Relaxed structures: VW2GeSi5

In VW2GeSi5, one V atom in 4 was replaced by Mo or Ta. All runs used one cell of 36 atoms, in which the atoms and the lattice relaxed.

VW2GeSi5 (started in I4mm), relaxed in HSE06:
{"group": "Cm", "cell": {"a": 4.514, "b": 4.513, "c": 11.999, "beta": 100.84}, "sites": [["Ge", "2a", 0.0524, 0.5, 0.1046], ["Si", "2a", 0.112, 0, 0.224], ["Si", "2a", 0.2224, 0, 0.4449], ["Si", "2a", 0.2788, 0.5, 0.5577], ["Si", "2a", 0.3898, 0.5, 0.7797], ["Si", "2a", 0.4452, 0, 0.8906], ["V", "2a", 0.4981, 0.5, 0.9961], ["W", "2a", 0.1679, 0.5, 0.3358], ["W", "2a", 0.3334, 0, 0.6667]]}

VW2GeSi5 (started in I4mm), relaxed in HISS:
{"group": "Cm", "cell": {"a": 4.492, "b": 4.492, "c": 11.933, "beta": 100.85}, "sites": [["Ge", "2a", 0.4477, 0, 0.8956], ["Si", "2a", 0.0546, 0.5, 0.1089], ["Si", "2a", 0.11, 0, 0.22], ["Si", "2a", 0.2212, 0, 0.4424], ["Si", "2a", 0.2776, 0.5, 0.5552], ["Si", "2a", 0.3882, 0.5, 0.7764], ["V", "2a", 0.0019, 0, 0.0038], ["W", "2a", 0.1666, 0.5, 0.3332], ["W", "2a", 0.3322, 0, 0.6645]]}

Mo substituting for V in VW2GeSi5 (I4mm), 1 in 4, relaxed in r2SCAN:
36
Lattice="6.4126 -0.0006 -0.0002 -0.0006 6.4126 0.0002 -1.6037 1.6037 11.8046" pbc="T T T"
V 3.206 3.206 0.046
V -0.001 6.413 0.046
Mo 0 3.206 0.051
V 3.206 6.412 0.051
Si 1.617 1.589 1.309
Si 4.795 1.589 1.309
Si 1.616 4.824 1.309
Si 4.795 4.823 1.309
Si 0 3.206 2.626
Si 3.206 3.206 2.597
Si -0.001 6.412 2.597
Si 3.206 6.412 2.61
W 1.603 1.603 3.94
W 4.809 1.603 3.94
W 1.603 4.81 3.94
W 4.809 4.809 3.939
Si -0.001 3.207 5.229
Si 3.206 3.206 5.221
Si -0.001 6.413 5.222
Si 3.206 6.412 5.224
Si 1.603 1.603 6.548
Si 4.809 4.809 6.546
Si 4.809 1.602 6.551
Si 1.603 4.81 6.551
W -0.001 3.207 7.837
W 3.206 3.207 7.836
W -0.002 6.412 7.836
W 3.206 6.412 7.836
Si 1.603 1.603 9.138
Si 4.809 4.809 9.144
Si 4.809 1.603 9.159
Si 1.602 4.81 9.159
Ge 0.019 3.187 10.556
Ge 3.187 3.187 10.556
Ge 0.018 6.432 10.556
Ge 3.186 6.432 10.556

Mo substituting for V in VW2GeSi5 (I4mm), 1 in 4, relaxed in PBEsol:
36
Lattice="6.392 -0.0007 -0.0002 -0.0007 6.392 0.0002 -1.5986 1.5986 11.8141" pbc="T T T"
V 3.196 3.196 0.044
V -0.001 6.392 0.044
V 3.195 6.392 0.049
Mo 0 3.196 0.05
Si 1.611 1.584 1.307
Si 4.78 1.584 1.307
Si 1.611 4.808 1.308
Si 4.779 4.808 1.307
Si 0 3.196 2.624
Si 3.196 3.196 2.595
Si -0.001 6.392 2.595
Si 3.195 6.392 2.608
W 1.598 1.598 3.942
W 4.794 1.598 3.942
W 1.597 4.794 3.942
W 4.793 4.794 3.941
Si -0.001 3.197 5.234
Si 3.195 3.196 5.227
Si -0.001 6.392 5.227
Si 3.195 6.392 5.23
Si 1.598 1.598 6.552
Si 4.793 1.597 6.556
Si 1.598 4.794 6.556
Si 4.793 4.794 6.551
W -0.001 3.197 7.845
W 3.196 3.197 7.843
W -0.002 6.391 7.844
W 3.196 6.391 7.844
Si 1.597 1.598 9.151
Si 4.793 1.598 9.173
Si 1.597 4.794 9.173
Si 4.793 4.794 9.158
Ge 0.018 3.177 10.564
Ge 3.176 3.177 10.564
Ge 0.018 6.411 10.564
Ge 3.176 6.411 10.564

Mo substituting for V in VW2GeSi5 (I4mm), 1 in 4, relaxed in HSE06:
36
Lattice="6.3954 -0.0001 -0.0004 -0.0001 6.3954 0.0004 -1.5997 1.5997 11.7904" pbc="T T T"
Mo 0 3.198 0.05
V 3.198 3.198 0.046
V 0 6.395 0.046
V 3.198 6.395 0.051
Si 1.611 1.587 1.298
Si 4.783 1.587 1.298
Si 1.611 4.81 1.298
Si 4.783 4.81 1.298
Si 0 3.198 2.62
Si 3.198 3.198 2.593
Si 0 6.395 2.593
Si 3.198 6.395 2.606
W 1.598 1.599 3.934
W 4.796 1.599 3.934
W 1.598 4.797 3.934
W 4.796 4.797 3.932
Si -0.001 3.199 5.221
Si 3.197 3.198 5.213
Si -0.001 6.396 5.213
Si 3.197 6.396 5.215
Si 1.599 1.599 6.543
Si 4.796 1.598 6.546
Si 1.599 4.797 6.546
Si 4.796 4.797 6.541
W -0.001 3.199 7.831
W 3.198 3.199 7.829
W -0.001 6.395 7.829
W 3.198 6.395 7.829
Si 1.598 1.6 9.131
Si 4.796 4.797 9.139
Si 4.796 1.6 9.151
Si 1.598 4.797 9.151
Ge 0.018 3.18 10.548
Ge 3.179 3.18 10.547
Ge 0.018 6.414 10.548
Ge 3.179 6.414 10.548

Mo substituting for V in VW2GeSi5 (I4mm), 1 in 4, relaxed in HISS:
36
Lattice="6.3662 -0.0001 -0.0006 -0.0001 6.3662 0.0006 -1.5928 1.5928 11.7253" pbc="T T T"
Mo 0 3.183 0.046
V 3.183 3.183 0.043
V 0 6.366 0.044
V 3.183 6.366 0.049
Si 1.604 1.579 1.286
Si 4.76 1.58 1.285
Si 1.603 4.79 1.286
Si 4.76 4.79 1.284
Si -0.001 3.184 2.602
Si 3.183 3.184 2.576
Si -0.001 6.366 2.577
Si 3.183 6.366 2.589
W 1.591 1.592 3.911
W 4.774 1.592 3.91
W 1.591 4.775 3.911
W 4.774 4.775 3.909
Si -0.001 3.184 5.192
Si 3.182 3.184 5.184
Si -0.001 6.367 5.185
Si 3.182 6.367 5.186
Si 1.592 1.591 6.509
Si 4.774 1.591 6.511
Si 1.592 4.776 6.512
Si 4.774 4.775 6.506
W -0.001 3.184 7.79
W 3.183 3.184 7.788
W -0.001 6.366 7.789
W 3.183 6.366 7.789
Si 1.59 1.593 9.085
Si 4.774 1.593 9.105
Si 1.59 4.775 9.105
Si 4.774 4.775 9.094
Ge 0.018 3.165 10.493
Ge 3.165 3.165 10.491
Ge 0.018 6.385 10.492
Ge 3.164 6.385 10.492

Ta substituting for V in VW2GeSi5 (I4mm), 1 in 4, relaxed in r2SCAN:
36
Lattice="6.423 -0.0004 -0.0001 -0.0004 6.423 0.0001 -1.6061 1.6061 11.8506" pbc="T T T"
Ta 0 3.211 0.04
V 3.211 3.211 0.049
V 0 6.423 0.049
V 3.211 6.423 0.052
Si 1.641 1.571 1.324
Si 4.782 1.57 1.324
Si 1.641 4.853 1.324
Si 4.782 4.852 1.324
Si 3.211 3.211 2.625
Si 0 6.423 2.625
Si 3.211 6.423 2.636
Si 0 3.211 2.659
W 1.609 1.603 3.962
W 4.814 1.603 3.962
W 1.608 4.82 3.962
W 4.814 4.82 3.961
Si -0.001 3.212 5.249
Si 3.212 3.212 5.246
Si -0.001 6.423 5.246
Si 3.211 6.423 5.252
Si 1.605 1.606 6.567
Si 4.817 1.606 6.573
Si 1.605 4.817 6.573
Si 4.817 4.817 6.572
W 0.002 3.209 7.859
W 3.209 3.209 7.858
W 0.002 6.425 7.858
W 3.209 6.425 7.858
Si 1.606 1.606 9.162
Si 4.817 1.605 9.175
Si 1.605 4.818 9.176
Si 4.816 4.817 9.161
Ge 0.035 3.176 10.585
Ge 3.176 3.176 10.585
Ge 0.035 6.459 10.585
Ge 3.175 6.458 10.586

Ta substituting for V in VW2GeSi5 (I4mm), 1 in 4, relaxed in PBEsol:
36
Lattice="6.4022 -0.0004 -0.0001 -0.0004 6.4022 0.0001 -1.6009 1.6009 11.8594" pbc="T T T"
Ta 0 3.201 0.039
V 3.201 3.201 0.048
V 0 6.402 0.048
V 3.201 6.402 0.051
Si 1.634 1.567 1.322
Si 4.768 1.567 1.322
Si 1.634 4.835 1.323
Si 4.768 4.835 1.323
Si 3.201 3.201 2.622
Si 0 6.403 2.622
Si 3.201 6.402 2.634
Si 0 3.201 2.655
W 1.603 1.598 3.964
W 4.799 1.597 3.964
W 1.603 4.805 3.964
W 4.798 4.804 3.963
Si -0.001 3.202 5.255
Si 3.201 3.202 5.251
Si -0.001 6.402 5.251
Si 3.201 6.402 5.258
Si 1.6 1.601 6.571
Si 4.802 1.601 6.578
Si 1.6 4.801 6.578
Si 4.802 4.801 6.577
W 0.002 3.199 7.867
W 3.199 3.199 7.866
W 0.002 6.405 7.866
W 3.198 6.404 7.866
Si 1.6 1.601 9.174
Si 4.801 1.6 9.191
Si 1.6 4.802 9.191
Si 4.801 4.802 9.177
Ge 0.034 3.167 10.593
Ge 3.166 3.167 10.593
Ge 0.034 6.437 10.593
Ge 3.166 6.437 10.593

Ta substituting for V in VW2GeSi5 (I4mm), 1 in 4, relaxed in HSE06:
36
Lattice="6.4066 -0.0001 -0.0002 -0.0001 6.4066 0.0002 -1.6021 1.6021 11.8429" pbc="T T T"
Ta 0 3.203 0.04
V 3.203 3.203 0.05
V 0 6.407 0.05
V 3.203 6.407 0.054
Si 1.643 1.56 1.315
Si 4.763 1.56 1.315
Si 1.643 4.846 1.316
Si 4.763 4.846 1.316
Si 3.203 3.203 2.626
Si 0 6.407 2.626
Si 3.203 6.407 2.638
Si 0 3.203 2.662
W 1.605 1.598 3.959
W 4.801 1.598 3.959
W 1.605 4.808 3.959
W 4.801 4.808 3.958
Si -0.001 3.204 5.244
Si 3.204 3.204 5.241
Si -0.001 6.406 5.241
Si 3.204 6.406 5.248
Si 1.601 1.602 6.564
Si 4.805 1.602 6.571
Si 1.601 4.805 6.571
Si 4.805 4.805 6.571
W 0.003 3.201 7.855
W 3.2 3.201 7.855
W 0.002 6.41 7.855
W 3.2 6.41 7.855
Si 1.601 1.602 9.155
Si 4.804 1.602 9.17
Si 1.601 4.806 9.17
Si 4.804 4.806 9.155
Ge 0.04 3.164 10.581
Ge 3.163 3.163 10.581
Ge 0.04 6.447 10.581
Ge 3.163 6.447 10.581

Ta substituting for V in VW2GeSi5 (I4mm), 1 in 4, relaxed in HISS:
36
Lattice="6.3766 0 -0.0003 0 6.3766 0.0003 -1.5946 1.5946 11.7811" pbc="T T T"
Ta 0 3.188 0.038
V 3.188 3.188 0.048
V 0 6.377 0.048
V 3.188 6.377 0.051
Si 1.64 1.548 1.306
Si 4.736 1.548 1.305
Si 1.64 4.829 1.306
Si 4.736 4.829 1.305
Si 0 3.188 2.648
Si 3.188 3.188 2.61
Si 0 6.377 2.611
Si 3.188 6.377 2.623
W 1.598 1.591 3.937
W 4.779 1.591 3.937
W 1.598 4.786 3.938
W 4.779 4.786 3.937
Si -0.001 3.189 5.216
Si 3.189 3.189 5.214
Si -0.001 6.376 5.214
Si 3.189 6.376 5.221
Si 1.593 1.595 6.531
Si 4.783 1.595 6.538
Si 1.594 4.782 6.538
Si 4.783 4.782 6.538
W 0.003 3.186 7.816
W 3.185 3.186 7.816
W 0.003 6.38 7.816
W 3.185 6.38 7.817
Si 1.594 1.594 9.112
Si 4.782 1.594 9.126
Si 1.594 4.783 9.126
Si 4.782 4.783 9.107
Ge 0.043 3.146 10.526
Ge 3.145 3.146 10.526
Ge 0.043 6.42 10.526
Ge 3.145 6.42 10.526
